Relaxed structures: Hf2ZrSe6

In Hf2ZrSe6, one Zr atom in 4 was replaced by Sc, Ti or In. All runs used one cell of 36 atoms, in which the atoms and the lattice relaxed.

Sc substituting for Zr in Hf2ZrSe6 (P-3m1), 1 in 4, relaxed in PBE+D3(BJ) (VASP):
{"group": "P-3m1", "cell": {"a": 7.452, "c": 17.962}, "sites": [["Hf", "2c", 0, 0, 0.3324], ["Hf", "6i", 0.0001, 0.5, 0.3323], ["Sc", "1a", 0, 0, 0], ["Se", "2d", "1/3", "2/3", 0.2446], ["Se", "2d", "1/3", "2/3", 0.5798], ["Se", "2d", "1/3", "2/3", 0.9105], ["Se", "6i", 0.1665, 0.3331, 0.7553], ["Se", "6i", 0.1667, 0.3334, 0.4203], ["Se", "6i", 0.167, 0.3341, 0.0882], ["Zr", "3e", 0, 0.5, 0]]}

Ti substituting for Zr in Hf2ZrSe6 (P-3m1), 1 in 4, relaxed in PBE+D3(BJ) (VASP):
{"group": "P-3m1", "cell": {"a": 7.413, "c": 18.13}, "sites": [["Hf", "2c", 0, 0, 0.3327], ["Hf", "6i", 0.0001, 0.5001, 0.3323], ["Se", "2d", "1/3", "2/3", 0.2444], ["Se", "2d", "1/3", "2/3", 0.5803], ["Se", "2d", "1/3", "2/3", 0.9112], ["Se", "6i", 0.1607, 0.3214, 0.0861], ["Se", "6i", 0.1664, 0.3328, 0.755], ["Se", "6i", 0.1669, 0.3338, 0.42], ["Ti", "1a", 0, 0, 0], ["Zr", "3e", 0, 0.5, 0]]}

In substituting for Zr in Hf2ZrSe6 (P-3m1), 1 in 4, relaxed in PBE+D3(BJ) (VASP):
{"group": "P-3m1", "cell": {"a": 7.472, "c": 18.025}, "sites": [["Hf", "2c", 0, 0, 0.333], ["Hf", "6i", 0, 0.5, 0.6669], ["In", "1a", 0, 0, 0], ["Se", "2d", "1/3", "2/3", 0.2461], ["Se", "2d", "1/3", "2/3", 0.5794], ["Se", "2d", "1/3", "2/3", 0.9108], ["Se", "6i", 0.1666, 0.3332, 0.4205], ["Se", "6i", 0.1667, 0.3334, 0.7541], ["Se", "6i", 0.1712, 0.3423, 0.0899], ["Zr", "3e", 0, 0.5, 0]]}
